Relaxed structures: Au13Cu2

In Au13Cu2, one Au atom in 26 (site 6 of 7) was replaced by Zn or In. All runs used one cell of 30 atoms, in which the atoms and the lattice relaxed.

Au13Cu2 (P-1), relaxed in PBEsol:
{"group": "P-1", "cell": {"a": 4.973, "b": 6.969, "c": 7.485, "alpha": 72.23, "beta": 83.43, "gamma": 88.81}, "sites": [["Au", "1a", 0, 0, 0], ["Au", "2i", 0.0688, 0.1316, 0.5966], ["Au", "2i", 0.1926, 0.3998, 0.8079], ["Au", "2i", 0.2662, 0.5296, 0.3966], ["Au", "2i", 0.3327, 0.6641, 0.9985], ["Au", "2i", 0.3971, 0.7964, 0.6056], ["Au", "2i", 0.4569, 0.939, 0.201], ["Cu", "2i", 0.1327, 0.2672, 0.2006]]}

Au13Cu2 (P-1), relaxed in HSE06:
{"group": "P-1", "cell": {"a": 4.997, "b": 7.075, "c": 7.585, "alpha": 107.4, "beta": 96.19, "gamma": 90.24}, "sites": [["Au", "1a", 0, 0, 0], ["Au", "2i", 0.0679, 0.1308, 0.4022], ["Au", "2i", 0.1937, 0.4002, 0.1942], ["Au", "2i", 0.2664, 0.5294, 0.6037], ["Au", "2i", 0.3328, 0.664, 0.0019], ["Au", "2i", 0.3975, 0.797, 0.3949], ["Au", "2i", 0.4591, 0.9375, 0.7995], ["Cu", "2i", 0.1331, 0.2672, 0.7999]]}

Zn substituting for Au (site 6 of 7) in Au13Cu2 (P-1), 1 in 26, relaxed in r2SCAN:
30
Lattice="-0.7593 4.738 -7.1216 4.9052 -7.0205 0.0195 -5.1388 -7.0215 0.0125" pbc="T T T"
Au -1.003 -9.29 -7.064
Au -2.647 -6.937 -7.078
Au -0.863 -2.259 -7.092
Au -2.525 0.065 -7.103
Au -1.581 2.358 -5.766
Cu -0.121 -6.98 -5.67
Au -1.731 -4.639 -5.739
Au -3.44 -2.255 -5.678
Cu -0.002 0.052 -5.695
Au 1.584 -2.259 -5.63
Au -2.627 -6.977 -4.293
Au -4.295 -4.697 -4.292
Au 0.768 -4.685 -4.288
Au -2.45 0.044 -4.303
Au -1.037 -9.298 -4.172
Au -0.83 -2.309 -4.171
Au -0.079 -7.006 -2.864
Au 1.508 -9.354 -2.791
Au -1.775 -4.642 -2.813
Au 3.226 -4.551 -2.792
Zn 1.632 -2.323 -2.825
Au 0.051 -0.052 -2.834
Au -2.554 -7.12 -1.451
Cu -0.958 -9.355 -1.39
Au 2.451 -7.035 -1.413
Au 0.704 -4.596 -1.399
Cu -0.907 -2.332 -1.409
Au 0.59 -11.685 -1.344
Au 1.629 -2.342 -0.099
Au 1.508 -9.385 0.007

Zn substituting for Au (site 6 of 7) in Au13Cu2 (P-1), 1 in 26, relaxed in PBEsol:
30
Lattice="-0.7597 4.685 -7.0603 4.856 -6.9611 0.0122 -5.0752 -6.9536 -0.0017" pbc="T T T"
Au -2.499 0.06 -7.052
Au -0.986 -9.219 -7.03
Au -2.611 -6.884 -7.036
Au -0.859 -2.253 -7.045
Au -1.712 -4.606 -5.696
Cu -0.006 0.042 -5.652
Au -1.575 2.334 -5.711
Cu -0.117 -6.924 -5.635
Au 1.571 -2.253 -5.596
Au -3.397 -2.245 -5.641
Au -2.596 -6.924 -4.267
Au -4.24 -4.652 -4.265
Au 0.759 -4.642 -4.256
Au -2.436 0.038 -4.27
Au -1.015 -9.223 -4.164
Au -0.832 -2.289 -4.161
Au 1.497 -9.273 -2.783
Au -0.083 -6.949 -2.846
Au -1.747 -4.603 -2.802
Au 3.201 -4.533 -2.779
Zn 1.61 -2.309 -2.803
Au 0.041 -0.05 -2.817
Au 0.599 -11.582 -1.356
Cu -0.945 -9.269 -1.396
Au -2.534 -7.039 -1.445
Au 2.42 -6.971 -1.41
Au 0.707 -4.564 -1.394
Cu -0.888 -2.31 -1.405
Au 1.617 -2.326 -0.087
Au 1.502 -9.299 -0.004

Zn substituting for Au (site 6 of 7) in Au13Cu2 (P-1), 1 in 26, relaxed in HSE06:
30
Lattice="-0.792 4.749 -7.1636 4.9272 -7.0474 0.0328 -5.1162 -7.0165 0.0008" pbc="T T T"
Au -0.987 -9.308 -7.115
Au -2.632 -6.94 -7.122
Au -0.878 -2.266 -7.138
Au -2.537 0.08 -7.15
Au -1.732 -4.645 -5.754
Au -1.61 2.37 -5.779
Cu -0.111 -6.989 -5.7
Au -3.434 -2.258 -5.723
Au 1.59 -2.277 -5.676
Cu -0.016 0.053 -5.729
Au -2.619 -6.992 -4.311
Au -4.281 -4.681 -4.319
Au 0.772 -4.681 -4.302
Au -2.481 0.047 -4.328
Au -1.009 -9.314 -4.213
Au -0.839 -2.302 -4.22
Au -0.078 -7.019 -2.865
Au 0.028 -0.041 -2.852
Au 1.533 -9.366 -2.806
Au -1.76 -4.645 -2.833
Au 3.245 -4.59 -2.802
Zn 1.632 -2.326 -2.842
Au -2.558 -7.099 -1.453
Au 0.635 -11.701 -1.363
Cu -0.936 -9.365 -1.399
Au 2.455 -7.045 -1.412
Au 0.728 -4.611 -1.413
Cu -0.901 -2.334 -1.417
Au 1.641 -2.357 -0.077
Au 1.539 -9.404 0.014

In substituting for Au (site 6 of 7) in Au13Cu2 (P-1), 1 in 26, relaxed in r2SCAN:
30
Lattice="-0.7499 4.6795 -7.14 4.9529 -7.0526 -0.0708 -5.1181 -7.0048 -0.0295" pbc="T T T"
Au 4.19 -2.374 -7.209
Au -0.833 -2.342 -7.185
Au -2.473 0.028 -7.151
Cu -0.058 -7.048 -5.796
Au -1.681 -4.686 -5.829
Au 1.618 -2.306 -5.778
Au -1.586 2.324 -5.764
Au -3.415 -2.29 -5.741
Cu 0.017 0.006 -5.732
Au -2.574 -6.993 -4.408
Au 0.79 -4.761 -4.389
Au -0.934 -9.337 -4.344
Au -4.239 -4.708 -4.341
Au -0.84 -2.319 -4.279
Au -2.489 0.01 -4.339
Au 1.586 -9.398 -2.906
Au -0.058 -7.064 -2.938
Au -1.714 -4.651 -2.868
Au 3.319 -4.655 -2.889
In 1.664 -2.368 -2.873
Au 0.023 -0.036 -2.88
Au 0.689 -11.716 -1.468
Cu -0.862 -9.374 -1.484
Au -2.527 -7.085 -1.487
Au 2.489 -7.075 -1.514
Au 0.748 -4.667 -1.416
Cu -0.935 -2.353 -1.415
Au -1.791 -11.662 -0.077
Au 1.555 -9.413 -0.084
Au 1.628 -2.378 -0.042

In substituting for Au (site 6 of 7) in Au13Cu2 (P-1), 1 in 26, relaxed in PBEsol:
30
Lattice="-0.7515 4.6497 -7.0909 4.8907 -6.9959 -0.055 -5.0523 -6.9473 -0.0289" pbc="T T T"
Au -2.523 -6.924 -7.154
Au -0.834 -2.319 -7.129
Au -2.453 0.039 -7.097
Au -1.671 -4.643 -5.772
Cu -0.066 -6.982 -5.745
Au -3.369 -2.27 -5.701
Au 1.6 -2.291 -5.73
Cu 0.012 0.008 -5.69
Au -1.578 2.315 -5.715
Au -2.546 -6.935 -4.365
Au -0.924 -9.26 -4.309
Au -4.186 -4.658 -4.304
Au 0.774 -4.712 -4.345
Au -0.839 -2.297 -4.254
Au -2.466 0.014 -4.306
Au 1.559 -9.317 -2.873
Au -0.066 -7.002 -2.905
Au 3.273 -4.623 -2.858
Au 0.016 -0.029 -2.861
Au -1.693 -4.61 -2.844
In 1.637 -2.345 -2.841
Cu -0.865 -9.295 -1.462
Au -2.507 -7.007 -1.467
Au 2.447 -7.014 -1.491
Au 0.681 -11.617 -1.449
Au 0.744 -4.635 -1.402
Cu -0.914 -2.329 -1.403
Au 1.538 -9.334 -0.071
Au 4.881 -6.999 -0.059
Au 1.613 -2.357 -0.031

In substituting for Au (site 6 of 7) in Au13Cu2 (P-1), 1 in 26, relaxed in HSE06:
30
Lattice="-0.7817 4.7269 -7.1792 4.9555 -7.0618 -0.0085 -5.1389 -7.0265 -0.018" pbc="T T T"
Au -2.602 -6.973 -7.2
Au -0.876 -2.312 -7.187
Au -2.522 0.062 -7.172
Cu -0.094 -7.03 -5.77
Au -1.723 -4.674 -5.804
Au -3.438 -2.28 -5.756
Au 1.605 -2.295 -5.771
Au -1.619 2.356 -5.778
Cu -0.006 0.037 -5.745
Au -2.607 -6.999 -4.379
Au 0.766 -4.738 -4.363
Au -0.966 -9.346 -4.31
Au -4.271 -4.692 -4.343
Au -0.865 -2.308 -4.281
Au -2.514 0.024 -4.349
Au 1.558 -9.394 -2.861
Au -0.085 -7.058 -2.902
Au -1.739 -4.654 -2.859
Au 3.305 -4.66 -2.854
In 1.647 -2.349 -2.86
Au 0.005 -0.011 -2.885
Au -2.564 -7.073 -1.458
Au 2.466 -7.072 -1.462
Au 0.669 -11.726 -1.422
Cu -0.899 -9.39 -1.439
Au 0.741 -4.67 -1.404
Cu -0.941 -2.351 -1.408
Au 1.549 -9.426 -0.028
Au 4.948 -7.062 -0.009
Au 1.64 -2.375 -0.021
